Relaxed structures: CsKSeS

In CsKSeS, every Cs atom was replaced by Na or Rb. Each began in the structure of CsKSeS, and the atoms and the lattice relaxed within its symmetry.

CsKSeS (P3m1), relaxed in WC (ABINIT):
{"group": "P3m1", "cell": {"a": 5.235, "c": 6.175}, "sites": [["Cs", "1b", "1/3", "2/3", 0.001], ["K", "1c", "2/3", "1/3", 0.4758], ["S", "1a", 0, 0, 0.3027], ["Se", "1a", 0, 0, 0.6722]]}

NaKSeS (P3m1), unstable to distortion according to a learned potential, relaxed in PBEsol (Quantum ESPRESSO):
{"group": "P3m1", "cell": {"a": 4.898, "c": 5.319}, "sites": [["K", "1c", "2/3", "1/3", 0.4683], ["Na", "1b", "1/3", "2/3", 0.9891], ["S", "1a", 0, 0, 0.2782], ["Se", "1a", 0, 0, 0.7159]]}

NaKSeS (P3m1), unstable to distortion according to a learned potential, relaxed in MS2 (GPAW):
{"group": "P3m1", "cell": {"a": 4.937, "c": 5.432}, "sites": [["K", "1c", "2/3", "1/3", 0.4695], ["Na", "1b", "1/3", "2/3", 0.9851], ["S", "1a", 0, 0, 0.2841], ["Se", "1a", 0, 0, 0.7129]]}

RbKSeS (P3m1), relaxed in PBEsol (Quantum ESPRESSO):
{"group": "P3m1", "cell": {"a": 5.146, "c": 5.789}, "sites": [["K", "1c", "2/3", "1/3", 0.4733], ["Rb", "1b", "1/3", "2/3", 0.0012], ["S", "1a", 0, 0, 0.291], ["Se", "1a", 0, 0, 0.6862]]}

RbKSeS (P3m1), relaxed in WC (ABINIT):
{"group": "P3m1", "cell": {"a": 5.172, "c": 5.814}, "sites": [["K", "1c", "2/3", "1/3", 0.4738], ["Rb", "1b", "1/3", "2/3", 0.0009], ["S", "1a", 0, 0, 0.2912], ["Se", "1a", 0, 0, 0.6857]]}

RbKSeS (P3m1), relaxed in MS2 (GPAW):
{"group": "P3m1", "cell": {"a": 5.196, "c": 5.972}, "sites": [["K", "1c", "2/3", "1/3", 0.4743], ["Rb", "1b", "1/3", "2/3", 0.0002], ["S", "1a", 0, 0, 0.2962], ["Se", "1a", 0, 0, 0.6809]]}

RbKSeS (P3m1), held on the lattice of CsKSeS, relaxed in HSE06 (VASP):
{"group": "P3m1", "cell": {"a": 5.285, "c": 6.389}, "sites": [["K", "1c", "2/3", "1/3", 0.4767], ["Rb", "1b", "1/3", "2/3", 0.9963], ["S", "1a", 0, 0, 0.311], ["Se", "1a", 0, 0, 0.6675]]}

RbKSeS (P3m1), held on the lattice of CsKSeS, relaxed in PBEsol (Quantum ESPRESSO):
{"group": "P3m1", "cell": {"a": 5.208, "c": 6.153}, "sites": [["K", "1c", "2/3", "1/3", 0.4754], ["Rb", "1b", "1/3", "2/3", 0.9985], ["S", "1a", 0, 0, 0.3026], ["Se", "1a", 0, 0, 0.6751]]}

RbKSeS (P3m1), held on the lattice of CsKSeS, relaxed in MS2 (GPAW):
{"group": "P3m1", "cell": {"a": 5.268, "c": 6.359}, "sites": [["K", "1c", "2/3", "1/3", 0.4762], ["Rb", "1b", "1/3", "2/3", 0.9977], ["S", "1a", 0, 0, 0.3076], ["Se", "1a", 0, 0, 0.67]]}
